Relaxed structures: InTe

Hydrostatic pressure was applied to InTe. The atoms and the lattice relaxed at each pressure.

InTe (Fm-3m), at 1 GPa, relaxed in PBE (VASP):
{"group": "Fm-3m", "cell": {"a": 6.237}, "sites": [["In", "4a", 0, 0, 0], ["Te", "4b", 0, 0, 0.5]]}

InTe (Fm-3m), at 2 GPa, relaxed in PBE (VASP):
{"group": "Fm-3m", "cell": {"a": 6.193}, "sites": [["In", "4a", 0, 0, 0], ["Te", "4b", 0, 0, 0.5]]}

InTe (Fm-3m), at 4 GPa, relaxed in PBE (VASP):
{"group": "Fm-3m", "cell": {"a": 6.118}, "sites": [["In", "4a", 0, 0, 0], ["Te", "4b", 0, 0, 0.5]]}
